Relaxed structures: Ag3AsS4

In Ag3AsS4, one As atom in 4 was replaced by Nb or Re. All runs used one cell of 32 atoms, in which the atoms and the lattice relaxed.

Nb substituting for As in Ag3AsS4 (Pmn21), 1 in 4, relaxed in HSE06:
32
Lattice="0 6.9859 -6.6885 0 -7.0092 -6.7127 -7.935 -0.0117 -6.7006" pbc="T T T"
S -3.988 0.753 -14.039
S -5.799 -2.283 -13.944
Ag -5.846 -4.749 -13.211
As -3.971 -1.284 -13.249
Ag -5.886 2.169 -13.036
S -3.922 -1.293 -11.072
S -4.013 5.704 -11.06
S -6.042 -4.656 -10.667
S 0 -0.837 -10.721
S -1.893 2.342 -10.655
S -6.146 2.274 -10.523
Ag -3.968 -6.015 -9.919
Ag -3.967 0.983 -9.907
Nb 0 1.291 -9.909
Ag -1.906 -2.257 -9.782
Ag -5.938 -2.237 -9.794
Ag -6.029 4.74 -9.769
Ag -1.997 4.76 -9.782
S 0 -5.763 -7.647
S 0 1.321 -7.638
S -5.724 -2.369 -7.266
S -3.947 0.765 -7.339
S -2.211 4.628 -7.253
S -2.136 -2.272 -7.243
Ag 0 5.856 -6.587
Ag -2.089 -4.738 -6.51
As -3.964 -1.272 -6.549
Ag 0 -0.958 -6.451
Ag -2.049 2.18 -6.336
S 0 -0.804 -3.891
S -1.789 2.285 -3.822
As 0 1.236 -3.115

Nb substituting for As in Ag3AsS4 (Pmn21), 1 in 4, relaxed in PBEsol:
32
Lattice="0 6.8348 -6.5793 0 -6.8617 -6.6074 -7.7486 -0.0135 -6.5933" pbc="T T T"
S -5.735 -2.248 -13.754
S -3.897 0.821 -13.837
Ag -5.728 -4.625 -13.016
As -3.879 -1.244 -13.035
Ag -5.769 2.111 -12.8
S -3.844 -1.266 -10.83
S -3.904 5.583 -10.816
S 0 -0.861 -10.602
S -5.841 -4.539 -10.538
S -1.908 2.309 -10.524
S -5.939 2.259 -10.359
Nb 0 1.268 -9.772
Ag -3.886 -5.889 -9.739
Ag -3.863 0.959 -9.725
Ag -5.817 -2.222 -9.617
Ag -1.86 -2.191 -9.625
Ag -1.931 4.627 -9.603
Ag -5.889 4.658 -9.611
S 0 -5.687 -7.455
S 0 1.282 -7.49
S -5.641 -2.374 -7.165
S -2.013 -2.235 -7.161
S -3.851 0.834 -7.244
S -2.107 4.474 -7.151
Ag 0 5.662 -6.493
Ag -2.02 -4.611 -6.423
As -3.87 -1.23 -6.442
Ag 0 -0.94 -6.343
Ag -1.98 2.124 -6.207
S 0 -0.859 -3.865
S -1.809 2.273 -3.766
As 0 1.197 -3.056

Nb substituting for As in Ag3AsS4 (Pmn21), 1 in 4, relaxed in r2SCAN:
32
Lattice="0 6.9387 -6.6684 0 -6.971 -6.7019 -7.8482 -0.0161 -6.6851" pbc="T T T"
S -3.941 0.753 -14.032
S -5.776 -2.288 -13.92
Ag -5.777 -4.726 -13.187
As -3.93 -1.29 -13.22
Ag -5.816 2.109 -12.969
S -3.879 -1.291 -11.034
S -3.969 5.664 -11.017
S -5.946 -4.601 -10.668
S 0 -0.836 -10.746
S -1.902 2.354 -10.652
S -6.055 2.286 -10.487
Ag -3.933 -5.98 -9.905
Ag -3.915 0.974 -9.888
Nb 0 1.294 -9.904
Ag -5.883 -2.223 -9.748
Ag -1.867 -2.217 -9.742
Ag -5.981 4.737 -9.725
Ag -1.965 4.732 -9.731
S 0 -5.767 -7.607
S 0 1.319 -7.619
S -5.672 -2.41 -7.254
S -3.907 0.769 -7.347
S -2.073 -2.272 -7.235
S -2.176 4.545 -7.237
Ag 0 5.747 -6.596
Ag -2.071 -4.71 -6.502
As -3.919 -1.274 -6.535
Ag 0 -0.937 -6.431
Ag -2.032 2.125 -6.284
S 0 -0.81 -3.901
S -1.793 2.302 -3.802
As 0 1.231 -3.094

Re substituting for As in Ag3AsS4 (Pmn21), 1 in 4, spin-polarized, relaxed in HSE06:
32
Lattice="0 6.975 -6.6675 0 -6.9939 -6.6875 -7.9308 -0.0095 -6.6775" pbc="T T T"
S -3.974 0.755 -13.993
S -5.788 -2.283 -13.89
As -3.963 -1.281 -13.196
Ag -5.844 -4.741 -13.136
Ag -5.896 2.147 -13.026
S -3.925 -1.29 -11.016
S -4.006 5.694 -11.006
S 0 -0.789 -10.651
S -6.088 -4.668 -10.601
S -1.843 2.317 -10.591
S -6.145 2.281 -10.509
Ag -3.965 -5.978 -9.895
Ag -3.965 1.007 -9.885
Re 0 1.289 -9.89
Ag -5.941 -2.24 -9.754
Ag -1.892 -2.245 -9.749
Ag -6.038 4.739 -9.739
Ag -1.99 4.744 -9.744
S 0 1.311 -7.678
S 0 -5.735 -7.624
S -3.957 0.764 -7.315
S -5.735 -2.361 -7.228
S -2.142 -2.273 -7.212
S -2.196 4.623 -7.218
Ag -2.087 -4.731 -6.458
As -3.967 -1.271 -6.518
Ag 0 5.869 -6.543
Ag 0 -0.939 -6.446
Ag -2.035 2.157 -6.348
S 0 -0.805 -3.889
S -1.786 2.291 -3.832
As 0 1.236 -3.112

Re substituting for As in Ag3AsS4 (Pmn21), 1 in 4, spin-polarized, relaxed in PBEsol:
32
Lattice="0 6.824 -6.5477 0 -6.8566 -6.5821 -7.7466 -0.0163 -6.5649" pbc="T T T"
S -3.894 0.824 -13.788
S -5.74 -2.25 -13.672
As -3.866 -1.248 -12.973
Ag -5.706 -4.624 -12.935
Ag -5.795 2.081 -12.794
S -3.81 -1.263 -10.754
S -3.936 5.577 -10.737
S -5.906 -4.56 -10.46
S 0 -0.819 -10.515
S -5.945 2.246 -10.351
S -1.841 2.28 -10.443
Re 0 1.252 -9.757
Ag -3.88 -5.845 -9.725
Ag -3.866 0.995 -9.708
Ag -5.777 -2.22 -9.581
Ag -1.826 -2.229 -9.573
Ag -5.92 4.611 -9.555
Ag -1.97 4.62 -9.564
S 0 1.264 -7.552
S 0 -5.661 -7.412
S -3.853 0.84 -7.224
S -5.664 -2.378 -7.131
S -2.007 -2.234 -7.107
S -2.083 4.462 -7.113
Ag -2.041 -4.608 -6.37
As -3.881 -1.232 -6.408
Ag 0 5.675 -6.432
Ag 0 -0.903 -6.311
Ag -1.952 2.097 -6.229
S 0 -0.889 -3.841
S -1.802 2.262 -3.786
As 0 1.176 -3.036

Re substituting for As in Ag3AsS4 (Pmn21), 1 in 4, spin-polarized, relaxed in r2SCAN:
32
Lattice="0 6.926 -6.6364 0 -6.9596 -6.6719 -7.8438 -0.0168 -6.6542" pbc="T T T"
S -3.93 0.741 -13.98
S -5.767 -2.297 -13.844
As -3.921 -1.296 -13.152
Ag -5.758 -4.73 -13.097
Ag -5.824 2.078 -12.949
S -3.874 -1.288 -10.963
S -3.97 5.655 -10.945
S 0 -0.787 -10.652
S -6.001 -4.617 -10.586
S -1.842 2.326 -10.569
S -6.056 2.285 -10.466
Ag -3.933 -5.93 -9.889
Ag -3.91 1.013 -9.871
Re 0 1.289 -9.867
Ag -5.872 -2.227 -9.7
Ag -1.847 -2.224 -9.697
Ag -5.996 4.719 -9.68
Ag -1.972 4.715 -9.682
S 0 1.309 -7.65
S 0 -5.734 -7.573
S -3.914 0.758 -7.326
S -5.686 -2.405 -7.206
S -2.077 -2.28 -7.189
S -2.157 4.538 -7.188
As -3.923 -1.279 -6.497
Ag 0 5.769 -6.531
Ag -2.086 -4.713 -6.443
Ag 0 -0.914 -6.416
Ag -2.02 2.095 -6.295
S 0 -0.818 -3.886
S -1.788 2.301 -3.812
As 0 1.225 -3.084
